Relaxed structures: La3Bi2S

In La3Bi2S, one S atom in 4 was replaced by C, P or Se. All runs used one cell of 24 atoms, in which the atoms and the lattice relaxed.

La3Bi2S (P-3m1), relaxed in PBEsol:
{"group": "P-3m1", "cell": {"a": 4.458, "c": 10.937}, "sites": [["Bi", "2d", "1/3", "2/3", 0.8205], ["La", "1a", 0, 0, 0], ["La", "2d", "1/3", "2/3", 0.3586], ["S", "1b", 0, 0, 0.5]]}

La3Bi2S (P-3m1), relaxed in HSE06:
{"group": "P-3m1", "cell": {"a": 4.51, "c": 11.042}, "sites": [["Bi", "2d", "1/3", "2/3", 0.8212], ["La", "1a", 0, 0, 0], ["La", "2d", "1/3", "2/3", 0.3559], ["S", "1b", 0, 0, 0.5]]}

C substituting for S in La3Bi2S (P-3m1), 1 in 4, relaxed in r2SCAN:
{"group": "P-3m1", "cell": {"a": 9.003, "c": 11.082}, "sites": [["Bi", "2d", "1/3", "2/3", 0.1879], ["Bi", "6i", 0.1675, 0.3351, 0.8219], ["C", "1b", 0, 0, 0.5], ["La", "1a", 0, 0, 0], ["La", "2d", "1/3", "2/3", 0.6439], ["La", "3e", 0, 0.5, 0], ["La", "6i", 0.1549, 0.3099, 0.3619], ["S", "3f", 0, 0.5, 0.5]]}

C substituting for S in La3Bi2S (P-3m1), 1 in 4, relaxed in PBEsol:
{"group": "P-3m1", "cell": {"a": 8.844, "c": 10.959}, "sites": [["Bi", "2d", "1/3", "2/3", 0.1889], ["Bi", "6i", 0.1676, 0.3351, 0.8215], ["C", "1b", 0, 0, 0.5], ["La", "1a", 0, 0, 0], ["La", "2d", "1/3", "2/3", 0.6407], ["La", "3e", 0, 0.5, 0], ["La", "6i", 0.1554, 0.3108, 0.3644], ["S", "3f", 0, 0.5, 0.5]]}

C substituting for S in La3Bi2S (P-3m1), 1 in 4, relaxed in HSE06:
{"group": "P-3m1", "cell": {"a": 8.962, "c": 11.046}, "sites": [["Bi", "2d", "1/3", "2/3", 0.1877], ["Bi", "6i", 0.1676, 0.3351, 0.8222], ["C", "1b", 0, 0, 0.5], ["La", "1a", 0, 0, 0], ["La", "2d", "1/3", "2/3", 0.6442], ["La", "3e", 0, 0.5, 0], ["La", "6i", 0.1548, 0.3096, 0.3615], ["S", "3f", 0, 0.5, 0.5]]}

P substituting for S in La3Bi2S (P-3m1), 1 in 4, relaxed in r2SCAN:
{"group": "P-3m1", "cell": {"a": 9.075, "c": 11.131}, "sites": [["Bi", "2d", "1/3", "2/3", 0.1792], ["Bi", "6i", 0.1672, 0.3344, 0.8221], ["La", "1a", 0, 0, 0], ["La", "2d", "1/3", "2/3", 0.6458], ["La", "3e", 0, 0.5, 0], ["La", "6i", 0.1647, 0.3294, 0.3549], ["P", "1b", 0, 0, 0.5], ["S", "3f", 0, 0.5, 0.5]]}

P substituting for S in La3Bi2S (P-3m1), 1 in 4, relaxed in PBEsol:
{"group": "P-3m1", "cell": {"a": 8.925, "c": 10.98}, "sites": [["Bi", "2d", "1/3", "2/3", 0.1794], ["Bi", "6i", 0.1671, 0.3342, 0.8215], ["La", "1a", 0, 0, 0], ["La", "2d", "1/3", "2/3", 0.6429], ["La", "3e", 0, 0.5, 0], ["La", "6i", 0.1653, 0.3306, 0.3571], ["P", "1b", 0, 0, 0.5], ["S", "3f", 0, 0.5, 0.5]]}

P substituting for S in La3Bi2S (P-3m1), 1 in 4, relaxed in HSE06:
{"group": "P-3m1", "cell": {"a": 9.031, "c": 11.086}, "sites": [["Bi", "2d", "1/3", "2/3", 0.1791], ["Bi", "6i", 0.1672, 0.3343, 0.8223], ["La", "1a", 0, 0, 0], ["La", "2d", "1/3", "2/3", 0.6462], ["La", "3e", 0, 0.5, 0], ["La", "6i", 0.1646, 0.3292, 0.3546], ["P", "1b", 0, 0, 0.5], ["S", "3f", 0, 0.5, 0.5]]}

Se substituting for S in La3Bi2S (P-3m1), 1 in 4, relaxed in r2SCAN:
{"group": "P-3m1", "cell": {"a": 9.096, "c": 11.107}, "sites": [["Bi", "2d", "1/3", "2/3", 0.1757], ["Bi", "6i", 0.1666, 0.3332, 0.8211], ["La", "1a", 0, 0, 0], ["La", "2d", "1/3", "2/3", 0.6446], ["La", "3e", 0, 0.5, 0], ["La", "6i", 0.1695, 0.339, 0.3537], ["S", "3f", 0, 0.5, 0.5], ["Se", "1b", 0, 0, 0.5]]}

Se substituting for S in La3Bi2S (P-3m1), 1 in 4, relaxed in PBEsol:
{"group": "P-3m1", "cell": {"a": 8.949, "c": 10.954}, "sites": [["Bi", "2d", "1/3", "2/3", 0.1759], ["Bi", "6i", 0.1666, 0.3331, 0.8206], ["La", "1a", 0, 0, 0], ["La", "2d", "1/3", "2/3", 0.642], ["La", "3e", 0, 0.5, 0], ["La", "6i", 0.1697, 0.3394, 0.3561], ["S", "3f", 0, 0.5, 0.5], ["Se", "1b", 0, 0, 0.5]]}

Se substituting for S in La3Bi2S (P-3m1), 1 in 4, relaxed in HSE06:
{"group": "P-3m1", "cell": {"a": 9.052, "c": 11.062}, "sites": [["Bi", "2d", "1/3", "2/3", 0.1754], ["Bi", "6i", 0.1665, 0.3331, 0.8212], ["La", "1a", 0, 0, 0], ["La", "2d", "1/3", "2/3", 0.6449], ["La", "3e", 0, 0.5, 0], ["La", "6i", 0.1696, 0.3392, 0.3535], ["S", "3f", 0, 0.5, 0.5], ["Se", "1b", 0, 0, 0.5]]}
